Relaxed structures: Bi2InSbTe6

Sheets with different numbers of (100) layers were taken from layered Bi2InSbTe6, stacked as in the bulk. Indices refer to the conventional cell of the ordered crystal (Cm). Each sheet stands free in vacuum, and its atoms and in-plane lattice relaxed.

Bi2InSbTe6 (Cm), relaxed in PBE+D3(BJ) (VASP):
{"group": "Cm", "cell": {"a": 20.111, "b": 4.336, "c": 7.474, "beta": 97.21}, "sites": [["Bi", "2a", 0.1016, 0, 0.6996], ["Bi", "2a", 0.401, 0.5, 0.2995], ["In", "2a", 0.0984, 0.5, 0.2002], ["Sb", "2a", 0.4005, 0, 0.8019], ["Te", "2a", 0.0015, 0.5, 0.4943], ["Te", "2a", 0.0026, 0, 0.007], ["Te", "2a", 0.1808, 0, 0.3822], ["Te", "2a", 0.1845, 0.5, 0.9043], ["Te", "2a", 0.3139, 0, 0.096], ["Te", "2a", 0.3153, 0.5, 0.615]]}

A sheet of Bi2InSbTe6 (Cm), 1 layer, relaxed in PBE+D3(BJ) (VASP):
10
Lattice="4.303 0 0 0 7.4321 0 0 0 20.3935" pbc="T T F"
Te 2.151 6.259 6.462
Te 0 2.375 6.58
Bi 0 4.944 8.129
In 2.151 1.225 8.188
Te 0 0.06 10.135
Te 2.151 3.666 10.176
Sb 2.151 6.219 12.142
Bi 0 2.475 12.202
Te 2.151 1.147 13.939
Te 0 5.075 13.858

A sheet of Bi2InSbTe6 (Cm), 2 layers, relaxed in PBE+D3(BJ) (VASP):
20
Lattice="4.3155 0 0 0 7.4516 0 0 0 30.3704" pbc="T T F"
Te 2.158 6.288 6.436
Te 0 2.369 6.571
Bi 0 4.96 8.084
In 2.158 1.225 8.186
Te 0 0.038 10.121
Te 2.158 3.691 10.134
Bi 0 2.485 12.128
Sb 2.158 6.219 12.144
Te 2.158 1.182 13.88
Te 0 5.046 13.858
Te 0 0.071 16.494
Te 2.158 3.667 16.562
In 0 2.503 18.185
Bi 2.158 6.214 18.165
Te 2.158 1.328 20.132
Te 0 4.926 20.182
Sb 0 0.047 22.139
Bi 2.158 3.734 22.206
Te 2.158 6.35 23.847
Te 0 2.405 23.937
